Relaxed structures: Pd2GeSi

Films of Pd2GeSi with (100) faces were cut to different thicknesses. Each has the bulk's composition, and bare surfaces. Indices refer to the conventional cell of the ordered crystal (Pmn21). The in-plane lattice was held at the bulk's, and all atoms relaxed.

The (100) surface of Pd2GeSi (Pmn21), 6.9 Å film, relaxed in PBE (GPAW):
16
Lattice="5.8168 0 0 0 6.2728 0 0 0 18.1962" pbc="T T F"
Ge 3.312 5.875 6.499
Pd 1.384 1.227 6.692
Pd 4.359 1.934 6.691
Si 0.401 3.442 6.727
Si 5.438 0.43 8.167
Ge 2.577 2.738 8.229
Pd 1.429 5.068 8.23
Pd 4.469 4.378 8.269
Pd 1.348 1.241 9.927
Pd 4.388 1.932 9.967
Si 0.379 3.566 10.029
Ge 3.24 5.875 9.967
Si 5.415 0.305 11.469
Pd 4.432 4.363 11.504
Pd 1.458 5.071 11.505
Ge 2.505 2.738 11.697
